Crystal record: Zn2LaCu (F-43m)

Zn2LaCu was derived from Mg2LaCu (F-43m) by replacing Mg by Zn.

Method
r2SCAN: meta-GGA DFT (our DFT code), gave the structure
HSE06: hybrid DFT (VASP), at the r2SCAN geometry
PBEsol: plane-wave DFT (our DFT code), relaxed for itself
MACE-MPA-0: machine-learned potential, relaxed for itself

Computing times, on virtual CPUs of a shared AMD EPYC server
Method | k-points | One run
r2SCAN (our DFT code) | 9×9×9 | 25 s on 1 CPU
r2SCAN (VASP) | 9×9×9 | not given
PBEsol (our DFT code) | 9×9×9 | 16 s on 1 CPU
LAK (VASP) | 9×9×9 | not given
rMGGAC (VASP) | 9×9×9 | not given
HSE06 (VASP) | 8×8×8 | not given
MACE-MPA-0 | n/a | under 1 s on 1 CPU
One run is the wall time to compute the 4-atom cell from scratch, at fixed geometry with those k-points, plus any analysis of its bands, orbitals and charges, which differs between methods. HSE06 (VASP) takes its exact exchange from every second k-point along each axis.

A machine-learned potential finds that this structure, once disturbed, distorts and gains at least 77 meV per atom. The Fermi velocity is from interpolated bands, which at times puts it 10 to 20% too low. HSE06 tends to make a metal's bands too wide and its moments too large, so a GGA is often nearer to measurement. The density of states is a broadened average over interpolated bands, and can be 20% or more from the value at the Fermi level itself.

Structure
Cubic, F-43m (No. 216), with a = 6.758 Å
Zn 4b (0, 0, 1/2), 4c (1/4, 1/4, 1/4)
Cu 4d (1/4, 1/4, 3/4)
La 4a (0, 0, 0)

Properties
Property | Method and value
Formation energy (eV/atom) | r2SCAN gives −0.176, PBEsol gives −0.160, MACE-MPA-0 gives −0.208
Volume per atom (Å³) | r2SCAN gives 19.29, PBEsol gives 18.64, MACE-MPA-0 gives 20.14
Density of states at E_F (states/eV per atom) | r2SCAN gives 0.40, HSE06 gives 0.31, PBEsol gives 0.40
Highest phonon at Γ (cm⁻¹) | PBEsol gives 173, MACE-MPA-0 gives 147
Mean Fermi velocity (10⁵ m/s) | r2SCAN gives 5.0, HSE06 gives 5.4, PBEsol gives 4.9

It has no band gap in r2SCAN. It has none in HSE06 either.

Stability
At 0 K, PBEsol finds almost no stiffness against one strain.